Magnetic moments of ScMn2Si2 (Pbcm)

The starting structure is that of ScFe2Si2 (Pma2), with Fe replaced by Mn.

Method
VASP relaxed the atoms and the lattice in PBE, with PBE PAW potentials (Si, Sc_sv, Mn_pv), a 520 eV cutoff, Gaussian smearing of 0.1 eV and 5×4×4 k-points along the computed cell's own vectors. The spins are collinear and spin–orbit coupling is left out, so no moment has an orbital part. An atom's moment is the part within a sphere round it, so the atoms' moments needn't add up to the cell's. In a test, such moments on V to Ni lay typically 0.2 to 0.4 μB from measured ordered moments. In a test, a search of spin orders like the one below ended with antiparallel spins for three in four known antiferromagnets, and with parallel ones for seven in eight ferromagnets.

Computing times, on virtual CPUs of a shared Intel Xeon server
Method | k-points | Work | Runs | Total CPU time
PBE (VASP) | 5×4×4 | 1 cell of 20 atoms, relaxed | 5 | 4.9 h
A total includes any relaxation, mostly from another method's geometry, and further runs for band edges, spin states, other properties or references, whose cells and meshes can differ.

The PBE formation energy is against the pure elements, each relaxed by the same method, and has no fitted corrections. In a test on known compounds, such values lay typically 0.05 eV per atom from measured enthalpies, and over 0.18 in one case of ten. It doesn't show whether the crystal is stable against other compounds.

Results
Net spin moment of the 20-atom cell: PBE gives 11.83 μB
Formation energy: PBE gives −0.560 eV/atom
Volume: PBE gives 13.77 Å³ per atom

In PBE the state given has parallel spins, and no gap or one of under 0.1 eV. Its spins started with sizes of 4 μB on Mn. The crystal was first relaxed from a start with parallel spins, and two other patterns of signs were then tried at that geometry. The first state is the one given. The nearest other had antiparallel spins that cancel, and lay 27 meV per atom of Mn above it. An order that wasn't tried may lie lower. The relaxation kept the symmetry of the atoms and their starting spins. Any distortions of under 0.02 Å were then averaged out. The crystal started in the space group Pma2 and ended in Pbcm.

Structure
The crystal is orthorhombic (Pbcm). Its 20-atom cell in POSCAR format:
ScMn2Si2
1.0
5.0669 0 0
0 7.2128 0
0 0 7.5361
Si Sc Mn
8 4 8
Direct
0.25 0.2993 0.4171
0.75 0.2007 0.5829
0.25 0.7993 0.5829
0.75 0.7007 0.4171
0.5 0.5 0.96
0 0 0.04
0.5 0 0.04
0 0.5 0.96
0.25 0.6454 0.2552
0.75 0.8546 0.7448
0.25 0.1454 0.7448
0.75 0.3546 0.2552
0.25 0.2553 0.1161
0.75 0.2447 0.8839
0.25 0.7553 0.8839
0.75 0.7447 0.1161
0.5 0.5 0.6273
0 0 0.3727
0.5 0 0.3727
0 0.5 0.6273

Spin moments in μB, in the same order of atoms:
PBE: −0.07 −0.07 −0.07 −0.07 −0.03 −0.03 −0.03 −0.03 −0.09 −0.09 −0.09 −0.09 0.86 0.86 0.86 0.86 2.27 2.27 2.27 2.27